Relaxed structures: CsTbS2

In CsTbS2, every Tb atom was replaced by Y, La or Eu. Each began in the structure of CsTbS2, and the atoms and the lattice relaxed within its symmetry.

CsTbS2 (P63/mmc), spin-polarized, relaxed in PBEsol:
{"group": "P6_3/mmc", "cell": {"a": 4.054, "c": 15.8}, "sites": [["Cs", "2c", "1/3", "2/3", 0.25], ["S", "4f", "1/3", "2/3", 0.5919], ["Tb", "2a", 0, 0, 0]]}

CsTbS2 (P63/mmc), spin-polarized, relaxed in r2SCAN:
{"group": "P6_3/mmc", "cell": {"a": 4.106, "c": 16.09}, "sites": [["Cs", "2c", "1/3", "2/3", 0.25], ["S", "4f", "1/3", "2/3", 0.591], ["Tb", "2a", 0, 0, 0]]}

CsTbS2 (P63/mmc), spin-polarized, relaxed in HISS:
{"group": "P6_3/mmc", "cell": {"a": 4.107, "c": 15.989}, "sites": [["Cs", "2c", "1/3", "2/3", 0.25], ["S", "4f", "1/3", "2/3", 0.5915], ["Tb", "2a", 0, 0, 0]]}

CsYS2 (P63/mmc), relaxed in PBEsol:
{"group": "P6_3/mmc", "cell": {"a": 4.034, "c": 15.819}, "sites": [["Cs", "2c", "1/3", "2/3", 0.25], ["S", "4f", "1/3", "2/3", 0.5922], ["Y", "2a", 0, 0, 0]]}

CsYS2 (P63/mmc), relaxed in HISS:
{"group": "P6_3/mmc", "cell": {"a": 4.078, "c": 15.976}, "sites": [["Cs", "2c", "1/3", "2/3", 0.25], ["S", "4f", "1/3", "2/3", 0.5911], ["Y", "2a", 0, 0, 0]]}

CsLaS2 (P63/mmc), relaxed in HISS:
{"group": "P6_3/mmc", "cell": {"a": 4.321, "c": 16.048}, "sites": [["Cs", "2c", "1/3", "2/3", 0.25], ["La", "2a", 0, 0, 0], ["S", "4f", "1/3", "2/3", 0.5943]]}

CsEuS2 (P63/mmc), spin-polarized, relaxed in PBEsol:
{"group": "P6_3/mmc", "cell": {"a": 4.145, "c": 15.752}, "sites": [["Cs", "2c", "1/3", "2/3", 0.25], ["Eu", "2a", 0, 0, 0], ["S", "4f", "1/3", "2/3", 0.5924]]}

CsEuS2 (P63/mmc), spin-polarized, relaxed in r2SCAN:
{"group": "P6_3/mmc", "cell": {"a": 4.232, "c": 15.94}, "sites": [["Cs", "2c", "1/3", "2/3", 0.25], ["Eu", "2a", 0, 0, 0], ["S", "4f", "1/3", "2/3", 0.5911]]}

CsEuS2 (P63/mmc), spin-polarized, relaxed in HISS:
{"group": "P6_3/mmc", "cell": {"a": 4.166, "c": 15.919}, "sites": [["Cs", "2c", "1/3", "2/3", 0.25], ["Eu", "2a", 0, 0, 0], ["S", "4f", "1/3", "2/3", 0.5914]]}

CsLaS2 (P63/mmc), held on the lattice of CsTbS2, relaxed in PBEsol:
{"group": "P6_3/mmc", "cell": {"a": 4.054, "c": 15.8}, "sites": [["Cs", "2c", "1/3", "2/3", 0.25], ["La", "2a", 0, 0, 0], ["S", "4f", "1/3", "2/3", 0.5995]]}

CsLaS2 (P63/mmc), held on the lattice of CsTbS2, relaxed in r2SCAN:
{"group": "P6_3/mmc", "cell": {"a": 4.106, "c": 16.089}, "sites": [["Cs", "2c", "1/3", "2/3", 0.25], ["La", "2a", 0, 0, 0], ["S", "4f", "1/3", "2/3", 0.5986]]}

CsLaS2 (P63/mmc), held on the lattice of CsTbS2, relaxed in HISS:
{"group": "P6_3/mmc", "cell": {"a": 4.107, "c": 15.988}, "sites": [["Cs", "2c", "1/3", "2/3", 0.25], ["La", "2a", 0, 0, 0], ["S", "4f", "1/3", "2/3", 0.5987]]}
